Relaxed structures: CdHgZn6Te8

One point defect at a time was put into CdHgZn6Te8: Zn vacancy (site 6 of 6); Zn interstitial. The perfect cell has 32 atoms. Its lattice was held, and the atoms relaxed.

CdHgZn6Te8 (Cm), relaxed in r2SCAN+D3(BJ)-ATM:
{"group": "Cm", "cell": {"a": 29.89, "b": 4.363, "c": 7.548, "beta": 104.62}, "sites": [["Cd", "2a", 0.3769, 0, 0.7097], ["Hg", "2a", 0.3781, 0.5, 0.2112], ["Te", "2a", 0.0952, 0.5, 0.262], ["Te", "2a", 0.0952, 0, 0.7621], ["Te", "2a", 0.2164, 0, 0.5497], ["Te", "2a", 0.2164, 0.5, 0.0496], ["Te", "2a", 0.3369, 0.5, 0.504], ["Te", "2a", 0.337, 0, 0.0032], ["Te", "2a", 0.4738, 0, 0.807], ["Te", "2a", 0.4745, 0.5, 0.308], ["Zn", "2a", 0.0037, 0.5, 0.1696], ["Zn", "2a", 0.0038, 0, 0.6715], ["Zn", "2a", 0.1251, 0, 0.4585], ["Zn", "2a", 0.1251, 0.5, 0.9585], ["Zn", "2a", 0.2459, 0.5, 0.4124], ["Zn", "2a", 0.246, 0, 0.9129]]}

A neutral Zn vacancy (site 6 of 6) in CdHgZn6Te8 (Cm), 32-atom cell, relaxed in r2SCAN:
31
Lattice="-1.926 -4.386 7.3387 -1.926 4.386 7.3387 -13.0842 2.193 -7.3552" pbc="T T T"
Zn -10.135 2.19 -3.98
Zn -14.247 2.199 -2.403
Te -11.678 2.195 -1.754
Zn -11.101 -0.013 -0.297
Zn -11.107 4.402 -0.292
Te -5.194 2.189 -0.059
Te -8.56 0.055 0.329
Zn -15.187 0.003 1.249
Zn -15.219 4.384 1.224
Hg -4.036 0.167 1.454
Te -12.627 0.001 1.917
Te -12.653 4.385 1.911
Te -1.357 0.006 2.268
Zn -8.456 -0.055 2.972
Zn -8.453 4.44 2.973
Zn -12.1 2.196 3.365
Te -5.858 -0.03 3.667
Te -9.534 2.194 4.034
Te -9.547 -2.195 4.09
Zn -16.192 2.188 4.927
Cd -5.133 2.191 5.198
Cd -5.108 -2.192 5.324
Te -13.618 2.193 5.579
Te -2.349 -2.191 5.94
Te -2.376 2.192 5.918
Zn -9.441 2.193 6.744
Te -6.837 2.194 7.414
Te -10.491 -0.054 7.669
Hg -5.974 -0.167 8.788
Te -3.294 -0.005 9.602
Te -7.782 0.028 11.008

A neutral Zn vacancy (site 6 of 6) in CdHgZn6Te8 (Cm), 32-atom cell, relaxed in PBEsol:
31
Lattice="-1.9097 -4.3513 7.2774 -1.9097 4.3513 7.2774 -12.9617 2.1756 -7.2906" pbc="T T T"
Zn -10.027 2.171 -3.934
Zn -14.125 2.181 -2.387
Te -11.573 2.176 -1.739
Zn -10.981 -0.008 -0.294
Zn -10.991 4.361 -0.289
Te -5.207 2.174 -0.069
Te -8.447 0.091 0.314
Zn -15.04 0.001 1.242
Zn -15.081 4.351 1.218
Hg -4.02 0.171 1.435
Te -12.496 -0.003 1.904
Te -12.528 4.354 1.898
Te -1.356 0.009 2.241
Zn -8.385 -0.063 2.943
Zn -8.381 4.413 2.944
Zn -11.984 2.18 3.339
Te -5.805 -0.035 3.641
Te -9.436 2.177 4.004
Te -9.444 -2.178 4.106
Zn -16.044 2.171 4.886
Cd -5.089 2.175 5.152
Cd -5.077 -2.176 5.303
Te -13.485 2.177 5.54
Te -2.336 -2.175 5.889
Te -2.359 2.175 5.866
Zn -9.364 2.175 6.695
Te -6.776 2.175 7.353
Te -10.365 -0.089 7.593
Hg -5.933 -0.173 8.71
Te -3.27 -0.009 9.516
Te -7.713 0.033 10.919

A neutral Zn interstitial in CdHgZn6Te8 (Cm), 32-atom cell, relaxed in r2SCAN:
33
Lattice="-1.926 -4.386 7.3387 -1.926 4.386 7.3387 -13.0842 2.193 -7.3552" pbc="T T T"
Zn -10.248 2.311 -4.019
Zn -14.311 2.3 -2.483
Te -11.733 2.272 -1.805
Zn -7.477 2.254 -0.699
Zn -11.205 0.072 -0.371
Zn -11.196 4.466 -0.387
Te -8.628 0.057 0.304
Zn -15.289 0.154 1.188
Hg -4.105 -0.115 1.319
Zn -15.047 4.463 1.251
Te -12.698 0.101 1.858
Te -12.542 4.463 1.913
Te -1.299 0.018 2.162
Zn -8.454 0.051 2.973
Hg -3.274 2.249 3.014
Zn -8.472 4.477 2.978
Zn -12.127 2.249 3.341
Te -5.904 0.074 3.579
Te -9.617 -2.111 3.987
Te -9.563 2.255 4
Zn -16.243 2.287 4.805
Cd -5.092 -2.065 5.134
Cd -5.15 2.266 5.23
Te -13.665 2.272 5.521
Te -2.373 -2.093 5.867
Te -2.322 2.303 6.008
Zn -9.425 2.235 6.66
Te -6.844 -2.103 7.311
Te -6.865 1.989 7.385
Te -10.567 0.048 7.651
Zn -6.164 -0.058 8.903
Te -3.372 0.228 9.464
Te -7.836 0.107 10.972

A neutral Zn interstitial in CdHgZn6Te8 (Cm), 32-atom cell, relaxed in PBEsol:
33
Lattice="-1.9097 -4.3513 7.2774 -1.9097 4.3513 7.2774 -12.9617 2.1756 -7.2906" pbc="T T T"
Zn -10.155 2.298 -3.982
Zn -14.197 2.285 -2.47
Te -11.635 2.254 -1.792
Zn -7.4 2.237 -0.688
Zn -11.109 0.073 -0.368
Zn -11.095 4.429 -0.389
Te -8.551 0.061 0.304
Zn -15.166 0.145 1.181
Zn -14.895 4.421 1.248
Hg -4.067 -0.11 1.301
Te -12.59 0.1 1.842
Te -12.41 4.426 1.905
Te -1.296 0.009 2.136
Zn -8.371 0.053 2.951
Hg -3.229 2.215 3.002
Zn -8.39 4.442 2.952
Zn -12.017 2.224 3.318
Te -5.834 0.091 3.546
Te -9.522 -2.093 3.958
Te -9.469 2.238 3.969
Zn -16.11 2.263 4.764
Cd -5.049 -2.043 5.085
Cd -5.108 2.257 5.202
Te -13.548 2.253 5.475
Te -2.357 -2.078 5.816
Te -2.313 2.283 5.959
Zn -9.344 2.222 6.607
Te -6.768 -2.08 7.258
Te -6.81 1.966 7.331
Te -10.469 0.048 7.586
Zn -6.08 -0.054 8.838
Te -3.351 0.222 9.383
Te -7.752 0.103 10.882

A neutral Zn interstitial in CdHgZn6Te8 (Cm), 32-atom cell, relaxed in r2SCAN+D3(BJ)-ATM:
33
Lattice="-1.9157 -4.3633 7.3006 -1.9157 4.3633 7.3006 -13.0293 2.1816 -7.321" pbc="T T T"
Zn -10.206 2.304 -4.001
Zn -14.254 2.293 -2.474
Te -11.687 2.261 -1.801
Zn -7.444 2.24 -0.695
Zn -11.16 0.073 -0.373
Zn -11.147 4.443 -0.391
Te -8.596 0.057 0.301
Zn -15.226 0.16 1.179
Zn -14.969 4.438 1.245
Hg -4.061 -0.124 1.288
Te -12.647 0.103 1.844
Te -12.478 4.44 1.903
Te -1.286 0.018 2.149
Zn -8.414 0.051 2.957
Hg -3.256 2.229 3.002
Zn -8.435 4.455 2.962
Zn -12.072 2.235 3.324
Te -5.871 0.08 3.54
Te -9.575 -2.098 3.966
Te -9.519 2.243 3.979
Zn -16.176 2.275 4.773
Cd -5.065 -2.043 5.102
Cd -5.129 2.249 5.212
Te -13.609 2.26 5.488
Te -2.363 -2.08 5.836
Te -2.313 2.294 5.982
Zn -9.389 2.225 6.625
Te -6.811 -2.095 7.271
Te -6.845 1.965 7.348
Te -10.52 0.045 7.61
Zn -6.135 -0.063 8.866
Te -3.36 0.233 9.412
Te -7.802 0.105 10.923
